Relaxed structures: HgZnS2

In HgZnS2, one Zn atom in 9 was replaced by Ga or In. All runs used one cell of 36 atoms, in which the atoms and the lattice relaxed.

HgZnS2 (P3m1), relaxed in r2SCAN (VASP):
{"group": "P3m1", "cell": {"a": 3.97, "c": 6.637}, "sites": [["Hg", "1c", "2/3", "1/3", 0.0123], ["S", "1b", "1/3", "2/3", 0.8473], ["S", "1c", "2/3", "1/3", 0.3924], ["Zn", "1b", "1/3", "2/3", 0.498]]}

Ga substituting for Zn in HgZnS2 (P3m1), 1 in 9, relaxed in r2SCAN (VASP):
{"group": "R3m", "cell": {"a": 11.94, "c": 20.043}, "sites": [["Ga", "3a", 0, 0, 0.9465], ["Hg", "9b", 0.1089, 0.5544, 0.7773], ["Hg", "9b", 0.111, 0.222, 0.7717], ["Hg", "9b", 0.1111, 0.2222, 0.4396], ["S", "3a", 0, 0, 0.1622], ["S", "3a", 0, 0, 0.4941], ["S", "3a", 0, 0, 0.8312], ["S", "9b", 0.11, 0.555, 0.6488], ["S", "9b", 0.1107, 0.2214, 0.6456], ["S", "9b", 0.1111, 0.2222, 0.3133], ["S", "18c", 0.0027, 0.3354, 0.4955], ["Zn", "3a", 0, 0, 0.278], ["Zn", "3a", 0, 0, 0.6097], ["Zn", "18c", 0.0018, 0.3342, 0.2778]]}

Ga substituting for Zn in HgZnS2 (P3m1), 1 in 9, relaxed in PBE (VASP):
{"group": "R3m", "cell": {"a": 12.115, "c": 20.16}, "sites": [["Ga", "3a", 0, 0, 0.9461], ["Hg", "9b", 0.1095, 0.5547, 0.7775], ["Hg", "9b", 0.1103, 0.5552, 0.4396], ["Hg", "9b", 0.1109, 0.2217, 0.4405], ["S", "3a", 0, 0, 0.1615], ["S", "3a", 0, 0, 0.494], ["S", "3a", 0, 0, 0.8294], ["S", "9b", 0.1091, 0.5545, 0.6483], ["S", "9b", 0.1107, 0.2214, 0.6459], ["S", "9b", 0.111, 0.2221, 0.3133], ["S", "18c", 0.0021, 0.3347, 0.4947], ["Zn", "3a", 0, 0, 0.2782], ["Zn", "3a", 0, 0, 0.6105], ["Zn", "18c", 0.0022, 0.3343, 0.2779]]}

In substituting for Zn in HgZnS2 (P3m1), 1 in 9, relaxed in r2SCAN (VASP):
{"group": "R3m", "cell": {"a": 12.018, "c": 20.047}, "sites": [["Hg", "9b", 0.1067, 0.5534, 0.4375], ["Hg", "9b", 0.1073, 0.5536, 0.7795], ["Hg", "9b", 0.1108, 0.2215, 0.4397], ["In", "3a", 0, 0, 0.947], ["S", "3a", 0, 0, 0.1614], ["S", "3a", 0, 0, 0.4942], ["S", "3a", 0, 0, 0.8214], ["S", "9b", 0.094, 0.547, 0.651], ["S", "9b", 0.1109, 0.2218, 0.6448], ["S", "9b", 0.1109, 0.2219, 0.3132], ["S", "18c", 0.0039, 0.3356, 0.4955], ["Zn", "3a", 0, 0, 0.2777], ["Zn", "3a", 0, 0, 0.6102], ["Zn", "18c", 0.0039, 0.3341, 0.2779]]}

In substituting for Zn in HgZnS2 (P3m1), 1 in 9, relaxed in PBE (VASP):
{"group": "R3m", "cell": {"a": 12.183, "c": 20.182}, "sites": [["Hg", "9b", 0.1072, 0.5536, 0.4379], ["Hg", "9b", 0.1074, 0.5537, 0.7799], ["Hg", "9b", 0.1108, 0.2217, 0.4411], ["In", "3a", 0, 0, 0.9469], ["S", "3a", 0, 0, 0.1607], ["S", "3a", 0, 0, 0.4937], ["S", "3a", 0, 0, 0.8206], ["S", "9b", 0.0945, 0.5472, 0.6508], ["S", "9b", 0.1107, 0.2215, 0.3135], ["S", "9b", 0.1111, 0.5556, 0.3112], ["S", "18c", 0.0034, 0.3357, 0.4948], ["Zn", "3a", 0, 0, 0.2777], ["Zn", "3a", 0, 0, 0.6106], ["Zn", "18c", 0.0004, 0.3372, 0.9447]]}
